Tetragonal Lu12FeNi2Ga2 from first principles

The starting structure is that of Lu12Fe3In2 (I4/mmm), with the Fe on one of its sites replaced by Ni, and In replaced by Ga.

VASP relaxed the atoms and the lattice in PBE, with PBE PAW potentials (Fe_pv, Ni_pv, Ga_d, Lu_3), a 520 eV cutoff, Gaussian smearing of 0.1 eV and 4×4×4 k-points along the computed cell's own vectors. The spins are collinear and spin–orbit coupling is left out, so no moment has an orbital part. An atom's moment is the part within a sphere round it, so the atoms' moments needn't add up to the cell's.

Computing times, on virtual CPUs of a shared server
Method | k-points | Work | Runs | Total CPU time
PBE (VASP) | 4×4×4 | 1 cell of 17 atoms, relaxed | 5 | 5.2 h
A total includes any relaxation, mostly from another method's geometry, and further runs for band edges, spin states, other properties or references, whose cells and meshes can differ.

The PBE formation energy is against the pure elements, each relaxed by the same method, and has no fitted corrections. In a test on known compounds, such values lay typically 0.05 eV per atom from measured enthalpies, and over 0.18 in one case of ten. It doesn't show whether the crystal is stable against other compounds.

The crystal is tetragonal, I4/mmm (No. 139), with a = 9.275 Å, c = 9.361 Å. These and the sites are of the conventional cell, and the computed one has 17 atoms.

Element | Site | Position | Spin moment in PBE (μB)
Fe | 2a | 0, 0, 0 | 0.00
Ni | 4e | 0, 0, 0.3570 | 0.00
Ga | 4c | 0, 1/2, 0 | 0.00
Lu | 8h | 0.3120, 0.3120, 0 | 0.00
Lu | 16n | 0, 0.2455, 0.1834 | 0.00

Net spin moment of the 17-atom cell: PBE gives 0.01 μB
Formation energy: PBE gives −0.302 eV/atom
Volume: PBE gives 23.68 Å³ per atom

In PBE the state given has no atom with a moment of 0.1 μB or more, and no gap or one of under 0.1 eV. Its spins started with sizes of 3 μB on Fe and 1.5 μB on Ni. The crystal was first relaxed from a start with parallel spins, and two other patterns of signs were then tried at that geometry. Both ended with much the same moments as the first. An order that wasn't tried may lie lower. The relaxation kept the symmetry of the atoms and their starting spins. Any distortions of under 0.02 Å were then averaged out.